Tetragonal BaSc2ZrO6 from first principles

This crystal was built from BaAl2ZrO6 (P4/mmm; itself made from LaAlO3 by substitution) by replacing Al by Sc.

How was it computed?
The geometry is from PBEsol (420 eV cutoff) under symmetry constraints. Values from the machine-learned potential PET-OMat-S and r2SCAN follow a separate relaxation.

Computing times, on virtual CPUs of a shared Intel Xeon (Granite Rapids) server
Method | k-points | One run
PBEsol | 8×8×4 | 14 s on 1 CPU
r2SCAN | 8×8×4 | 37 s on 1 CPU
PET-OMat-S | n/a | under 1 s on 1 CPU
One run is the wall time to compute the 10-atom cell from scratch, at fixed geometry with those k-points, plus any analysis of its bands, orbitals and charges, which differs between methods.

A machine-learned potential finds that this structure, once disturbed, distorts and gains at least 373 meV per atom.

Where are the atoms?
The crystal is tetragonal (P4/mmm). Its primitive cell in POSCAR format:
BaSc2ZrO6
1.0
3.953 0 0
0 3.953 0
0 0 8.115
O Sc Zr Ba
6 2 1 1
Direct
0.5 0 0.695
0 0.5 0.695
0 0 0
0.5 0 0.305
0 0.5 0.305
0 0 0.5
0 0 0.7396
0 0 0.2604
0.5 0.5 0.5
0.5 0.5 0

Ba has 4 O at 2.80 Å; Sc has 6 O at 1.94 to 2.11 Å.

What does the calculation predict?
Property | PBEsol | PET-OMat-S | r2SCAN
Band gap (eV) | 1.34 | n/a | 1.63
Formation energy (eV/atom) | −2.984 | n/a | −3.177
Volume per atom (Å³) | 12.68 | 13.27 | 12.90
Harmonic-mean electron mass (m_e) | 0.746 | n/a | 0.836
Harmonic-mean hole mass (m_e) | n/a | n/a | 1.01
Highest TO phonon at Γ (cm⁻¹) | 824 | 806 | n/a

In PBEsol the valence edge is mainly O p; the conduction edge is mainly Zr d.

What is known of its stability?
At 0 K, PBEsol finds it unstable, with imaginary vibration at the zone centre (down to 292i cm⁻¹).